Trigonal TaHf2Si3C6 from first principles

This crystal was modelled from TaTi2Si3C6 (P3m1; itself made from SiC by substitution) by replacing Ti by Hf.

How was it computed?
The geometry is from PBEsol (Quantum ESPRESSO, 50 Ry cutoff) under symmetry constraints. Values from the machine-learned potential PET-MAD-S 1.6 follow a separate relaxation.

Computing times, on virtual CPUs of a shared server
Method | k-points | One run
PBEsol (Quantum ESPRESSO) | 12×12×2 | 4.5 min on 8 CPUs
r2SCAN (VASP) | 12×12×2 | not given
PET-MAD-S 1.6 | n/a | under 1 s on 1 CPU
One run is the wall time to compute the 12-atom cell from scratch, at fixed geometry with those k-points, plus any analysis of its bands, orbitals and charges, which differs between methods.

The density of states is a broadened average over interpolated bands, and can be 20% or more from the value at the Fermi level itself. The orbitals' densities at the program's own Fermi level add up to more than the PBEsol density of states. Two such values in three are over 10% too low, and some by half. The formation energy's elemental references include diamond-cubic C. A review of the runs doubts the density of states, as the average over energy may be far from the value at the Fermi level itself, and can even change the other way.

Where are the atoms?
data_TaHf2Si3C6
_symmetry_space_group_name_H-M 'P3m1'
_symmetry_Int_Tables_number 156
_cell_length_a 3.258
_cell_length_b 3.258
_cell_length_c 16.504
_cell_angle_alpha 90
_cell_angle_beta 90
_cell_angle_gamma 120
loop_
_atom_site_label
_atom_site_fract_x
_atom_site_fract_y
_atom_site_fract_z
C1 0 0 0.9926
C2 0.6667 0.3333 0.8422
C3 0.3333 0.6667 0.6925
C4 0 0 0.5047
C5 0.6667 0.3333 0.3172
C6 0.3333 0.6667 0.1427
Si1 0 0 0.8768
Si2 0.6667 0.3333 0.7257
Si3 0.3333 0.6667 0.0277
Hf1 0.3333 0.6667 0.5573
Hf2 0 0 0.3745
Ta1 0.6667 0.3333 0.1961

What is known of its stability?
At 0 K, PET-MAD-S 1.6 finds no imaginary vibration in a supercell of 48 atoms.

What does the calculation predict?
Method | Formation energy (eV/atom) | Volume per atom (Å³) | Bulk modulus (GPa) | Density of states within 0.4 eV of E_F (states/eV per atom)
PBEsol | −0.073 | 12.64 | n/a | 0.18
PET-MAD-S 1.6 | −0.202 | 12.79 | 186 | n/a

It has no band gap in PBEsol.